Relaxed structures: GaAs5

Hydrostatic pressure was applied to GaAs5. The atoms and the lattice relaxed at each pressure.

GaAs5 (Cc), unstable to distortion according to a learned potential, relaxed in r2SCAN+D3(BJ) (GPAW):
{"group": "Cc", "cell": {"a": 9.935, "b": 11.302, "c": 5.859, "beta": 118.35}, "sites": [["As", "4a", 0.0455, 0.1339, 0.9802], ["As", "4a", 0.1395, 0.3982, 0.3434], ["As", "4a", 0.1835, 0.3882, 0.7939], ["As", "4a", 0.323, 0.1068, 0.1935], ["As", "4a", 0.3548, 0.1055, 0.6398], ["Ga", "4a", 0.4537, 0.4448, 0.0492]]}

GaAs5 (Cc), unstable to distortion according to a learned potential, relaxed in optB88-vdW (SIESTA):
{"group": "Cc", "cell": {"a": 10.169, "b": 11.513, "c": 6.02, "beta": 118.1}, "sites": [["As", "4a", 0.0447, 0.1341, 0.9792], ["As", "4a", 0.1406, 0.3952, 0.3451], ["As", "4a", 0.1828, 0.3875, 0.7971], ["As", "4a", 0.3243, 0.1082, 0.192], ["As", "4a", 0.3539, 0.1075, 0.6394], ["Ga", "4a", 0.4538, 0.4427, 0.0473]]}

GaAs5 (Cc), at 2 GPa, relaxed in rev-vdW-DF2 (VASP):
{"group": "Cc", "cell": {"a": 9.049, "b": 10.985, "c": 5.451, "beta": 111.82}, "sites": [["As", "4a", 0.0258, 0.1237, 0.0176], ["As", "4a", 0.1503, 0.3992, 0.3328], ["As", "4a", 0.1775, 0.3732, 0.802], ["As", "4a", 0.3201, 0.1172, 0.182], ["As", "4a", 0.3462, 0.1085, 0.6544], ["Ga", "4a", 0.4801, 0.3951, 0.0112]]}

GaAs5 (Cc), at 2 GPa, relaxed in optB88-vdW (SIESTA):
{"group": "Cc", "cell": {"a": 9.674, "b": 11.193, "c": 5.823, "beta": 115.64}, "sites": [["As", "4a", 0.0369, 0.1324, 0.9966], ["As", "4a", 0.1464, 0.3966, 0.3368], ["As", "4a", 0.1808, 0.3778, 0.7908], ["As", "4a", 0.3231, 0.1126, 0.1879], ["As", "4a", 0.352, 0.1094, 0.6435], ["Ga", "4a", 0.4608, 0.4237, 0.0443]]}

GaAs5 (Cc), at 4 GPa, relaxed in rev-vdW-DF2 (VASP):
{"group": "Cc", "cell": {"a": 8.845, "b": 10.841, "c": 5.39, "beta": 111.36}, "sites": [["As", "4a", 0.0204, 0.1256, 0.012], ["As", "4a", 0.1531, 0.3958, 0.3377], ["As", "4a", 0.1766, 0.374, 0.8083], ["As", "4a", 0.3214, 0.1169, 0.181], ["As", "4a", 0.3418, 0.1119, 0.6546], ["Ga", "4a", 0.4868, 0.3914, 0.0064]]}

GaAs5 (Cc), at 4 GPa, relaxed in optB88-vdW (SIESTA):
{"group": "Cc", "cell": {"a": 9.233, "b": 11.049, "c": 5.554, "beta": 112.6}, "sites": [["As", "4a", 0.0272, 0.1234, 0.0144], ["As", "4a", 0.1493, 0.3975, 0.3337], ["As", "4a", 0.179, 0.3741, 0.7989], ["As", "4a", 0.3191, 0.1169, 0.1834], ["As", "4a", 0.3479, 0.1093, 0.6522], ["Ga", "4a", 0.4775, 0.3962, 0.0175]]}

GaAs5 (Cc), at 6 GPa, relaxed in rev-vdW-DF2 (VASP):
{"group": "Cc", "cell": {"a": 8.718, "b": 10.714, "c": 5.343, "beta": 111.18}, "sites": [["As", "4a", 0.0165, 0.1265, 0.0099], ["As", "4a", 0.1553, 0.3938, 0.3385], ["As", "4a", 0.1755, 0.3737, 0.8107], ["As", "4a", 0.3225, 0.1172, 0.1803], ["As", "4a", 0.3399, 0.1142, 0.6554], ["Ga", "4a", 0.4902, 0.389, 0.0052]]}

GaAs5 (Cc), at 6 GPa, relaxed in optB88-vdW (SIESTA):
{"group": "Cc", "cell": {"a": 9.028, "b": 10.933, "c": 5.471, "beta": 111.84}, "sites": [["As", "4a", 0.0231, 0.1243, 0.0136], ["As", "4a", 0.1507, 0.3961, 0.3356], ["As", "4a", 0.1785, 0.3736, 0.8047], ["As", "4a", 0.3199, 0.1179, 0.1826], ["As", "4a", 0.3442, 0.1108, 0.6539], ["Ga", "4a", 0.4836, 0.3923, 0.0096]]}

GaAs5 (Cc), at 8 GPa, relaxed in rev-vdW-DF2 (VASP):
{"group": "Cc", "cell": {"a": 8.618, "b": 10.611, "c": 5.304, "beta": 111.08}, "sites": [["As", "4a", 0.0132, 0.1276, 0.0077], ["As", "4a", 0.1574, 0.3925, 0.3387], ["As", "4a", 0.1746, 0.3732, 0.8126], ["As", "4a", 0.3237, 0.1168, 0.18], ["As", "4a", 0.3383, 0.1165, 0.6565], ["Ga", "4a", 0.4928, 0.3879, 0.0045]]}

GaAs5 (Cc), at 8 GPa, relaxed in r2SCAN+D3(BJ) (GPAW):
{"group": "Cc", "cell": {"a": 8.607, "b": 10.628, "c": 5.252, "beta": 111.26}, "sites": [["As", "4a", 0.0188, 0.125, 0.0094], ["As", "4a", 0.1534, 0.3947, 0.339], ["As", "4a", 0.1773, 0.3762, 0.8101], ["As", "4a", 0.321, 0.1166, 0.1817], ["As", "4a", 0.3401, 0.1116, 0.6564], ["Ga", "4a", 0.4893, 0.391, 0.0035]]}

GaAs5 (Cc), at 8 GPa, relaxed in optB88-vdW (SIESTA):
{"group": "Cc", "cell": {"a": 8.887, "b": 10.826, "c": 5.419, "beta": 111.53}, "sites": [["As", "4a", 0.0197, 0.1256, 0.0124], ["As", "4a", 0.1526, 0.395, 0.3365], ["As", "4a", 0.1778, 0.373, 0.8073], ["As", "4a", 0.3209, 0.1181, 0.1813], ["As", "4a", 0.342, 0.1126, 0.6541], ["Ga", "4a", 0.4871, 0.3906, 0.0084]]}
